Relaxed structures: La2ScAlO6

Biaxial strain was applied to La2ScAlO6 in the (001) plane. Positive strain is tensile. The atoms and the rest of the lattice relaxed, so that the only stress is the imposed one.

La2ScAlO6 (I4/m), unstable to distortion according to a learned potential, relaxed in r2SCAN (VASP):
{"group": "I4/m", "cell": {"a": 5.524, "c": 7.884}, "sites": [["Al", "2b", 0, 0, 0.5], ["La", "4d", 0, 0.5, 0.25], ["O", "4e", 0, 0, 0.2607], ["O", "8h", 0.1842, 0.706, 0.5], ["Sc", "2a", 0, 0, 0]]}

La2ScAlO6 (I4/m), unstable to distortion according to a learned potential, relaxed in PBE (SIESTA):
{"group": "I4/m", "cell": {"a": 5.57, "c": 7.935}, "sites": [["Al", "2b", 0, 0, 0.5], ["La", "4d", 0, 0.5, 0.25], ["O", "4e", 0, 0, 0.2597], ["O", "8h", 0.1853, 0.7044, 0.5], ["Sc", "2a", 0, 0, 0]]}

La2ScAlO6 (I4/m), +1% biaxial strain in the (001) plane, relaxed in r2SCAN (VASP):
{"group": "I4/m", "cell": {"a": 5.579, "c": 7.835}, "sites": [["Al", "2b", 0, 0, 0.5], ["La", "4d", 0, 0.5, 0.25], ["O", "4e", 0, 0, 0.2612], ["O", "8h", 0.1847, 0.7058, 0.5], ["Sc", "2a", 0, 0, 0]]}

La2ScAlO6 (I4/m), +1% biaxial strain in the (001) plane, relaxed in PBEsol (VASP):
{"group": "I4/m", "cell": {"a": 5.549, "c": 7.804}, "sites": [["Al", "2b", 0, 0, 0.5], ["La", "4d", 0, 0.5, 0.25], ["O", "4e", 0, 0, 0.2605], ["O", "8h", 0.1831, 0.7028, 0.5], ["Sc", "2a", 0, 0, 0]]}

La2ScAlO6 (I4/m), +1% biaxial strain in the (001) plane, relaxed in PBE (SIESTA):
{"group": "I4/m", "cell": {"a": 5.626, "c": 7.885}, "sites": [["Al", "2b", 0, 0, 0.5], ["La", "4d", 0, 0.5, 0.25], ["O", "4e", 0, 0, 0.2601], ["O", "8h", 0.1857, 0.7042, 0.5], ["Sc", "2a", 0, 0, 0]]}

La2ScAlO6 (I4/m), +2% biaxial strain in the (001) plane, relaxed in r2SCAN (VASP):
{"group": "I4/m", "cell": {"a": 5.634, "c": 7.788}, "sites": [["Al", "2b", 0, 0, 0.5], ["La", "4d", 0, 0.5, 0.25], ["O", "4e", 0, 0, 0.2616], ["O", "8h", 0.1849, 0.7052, 0.5], ["Sc", "2a", 0, 0, 0]]}

La2ScAlO6 (I4/m), +2% biaxial strain in the (001) plane, relaxed in PBEsol (VASP):
{"group": "I4/m", "cell": {"a": 5.604, "c": 7.758}, "sites": [["Al", "2b", 0, 0, 0.5], ["La", "4d", 0, 0.5, 0.25], ["O", "4e", 0, 0, 0.2609], ["O", "8h", 0.1833, 0.7023, 0.5], ["Sc", "2a", 0, 0, 0]]}

La2ScAlO6 (I4/m), +2% biaxial strain in the (001) plane, relaxed in PBE (SIESTA):
{"group": "I4/m", "cell": {"a": 5.682, "c": 7.84}, "sites": [["Al", "2b", 0, 0, 0.5], ["La", "4d", 0, 0.5, 0.25], ["O", "4e", 0, 0, 0.2605], ["O", "8h", 0.1858, 0.7035, 0.5], ["Sc", "2a", 0, 0, 0]]}

La2ScAlO6 (I4/m), +3% biaxial strain in the (001) plane, relaxed in r2SCAN (VASP):
{"group": "I4/m", "cell": {"a": 5.69, "c": 7.744}, "sites": [["Al", "2b", 0, 0, 0.5], ["La", "4d", 0, 0.5, 0.25], ["O", "4e", 0, 0, 0.262], ["O", "8h", 0.1848, 0.7044, 0.5], ["Sc", "2a", 0, 0, 0]]}

La2ScAlO6 (I4/m), +3% biaxial strain in the (001) plane, relaxed in PBEsol (VASP):
{"group": "I4/m", "cell": {"a": 5.659, "c": 7.716}, "sites": [["Al", "2b", 0, 0, 0.5], ["La", "4d", 0, 0.5, 0.25], ["O", "4e", 0, 0, 0.2613], ["O", "8h", 0.1833, 0.7015, 0.5], ["Sc", "2a", 0, 0, 0]]}

La2ScAlO6 (I4/m), +3% biaxial strain in the (001) plane, relaxed in PBE (SIESTA):
{"group": "I4/m", "cell": {"a": 5.737, "c": 7.798}, "sites": [["Al", "2b", 0, 0, 0.5], ["La", "4d", 0, 0.5, 0.25], ["O", "4e", 0, 0, 0.2608], ["O", "8h", 0.1857, 0.7026, 0.5], ["Sc", "2a", 0, 0, 0]]}

La2ScAlO6 (I4/m), +3% biaxial strain in the (001) plane, other dimensions held, relaxed in r2SCAN (VASP):
{"group": "I4/m", "cell": {"a": 5.69, "c": 7.884}, "sites": [["Al", "2b", 0, 0, 0.5], ["La", "4d", 0, 0.5, 0.25], ["O", "4e", 0, 0, 0.2616], ["O", "8h", 0.1832, 0.7033, 0.5], ["Sc", "2a", 0, 0, 0]]}

La2ScAlO6 (I4/m), +3% biaxial strain in the (001) plane, other dimensions held, relaxed in PBEsol (VASP):
{"group": "I4/m", "cell": {"a": 5.659, "c": 7.852}, "sites": [["Al", "2b", 0, 0, 0.5], ["La", "4d", 0, 0.5, 0.25], ["O", "4e", 0, 0, 0.2609], ["O", "8h", 0.1816, 0.7003, 0.5], ["Sc", "2a", 0, 0, 0]]}

La2ScAlO6 (I4/m), +3% biaxial strain in the (001) plane, other dimensions held, relaxed in PBE (SIESTA):
{"group": "I4/m", "cell": {"a": 5.737, "c": 7.936}, "sites": [["Al", "2b", 0, 0, 0.5], ["La", "4d", 0, 0.5, 0.25], ["O", "4e", 0, 0, 0.2604], ["O", "8h", 0.1842, 0.7015, 0.5], ["Sc", "2a", 0, 0, 0]]}
